LaAu4In (F-43m)

This crystal was built from LaPt4Ag (F-43m) by replacing Pt by Au, then replacing Ag by In.

The geometry is from r2SCAN (our DFT code, 500 eV cutoff) under symmetry constraints. Values from PBEsol (our DFT code) and the machine-learned potential PET-OMat-S follow a separate relaxation.

Computing times, on virtual CPUs of a shared AMD EPYC server
Method | k-points | One run
r2SCAN (our DFT code) | 8×8×8 | 40 s on 1 CPU
r2SCAN (VASP) | 8×8×8 | not given
PBEsol (our DFT code) | 8×8×8 | 25 s on 1 CPU
r2SCAN (our DFT code, second run) | 8×8×8 | 69 s on 1 CPU
mTASK (VASP) | 8×8×8 | not given
HSE06 (our DFT code) | 8×8×8 | 46 s on 8 CPUs
PET-OMat-S | n/a | under 1 s on 1 CPU
One run is the wall time to compute the 6-atom cell from scratch, at fixed geometry with those k-points, plus any analysis of its bands, orbitals and charges, which differs between methods.

A machine-learned potential finds that this structure, once disturbed, distorts and gains at least 7 meV per atom.

Cubic, F-43m (No. 216), with a = 7.988 Å
In 4c (1/4, 1/4, 1/4)
La 4a (0, 0, 0)
Au 16e (0.125, 0.125, 0.625)

Property | Method and value
Formation energy (eV/atom) | r2SCAN gives −0.524, PBEsol gives −0.496, PET-OMat-S gives −0.525
Volume per atom (Å³) | r2SCAN gives 21.24, PBEsol gives 20.59, PET-OMat-S gives 21.75
Bulk modulus (GPa) | PBEsol gives 117, PET-OMat-S gives 95
Shear modulus (GPa) | PBEsol gives 24, PET-OMat-S gives 15
Debye temperature from elasticity (K) | PBEsol gives 162, PET-OMat-S gives 127

It has no band gap in r2SCAN. It has none in HSE06 either.

At 0 K, PBEsol finds a vibration that is very soft or unstable.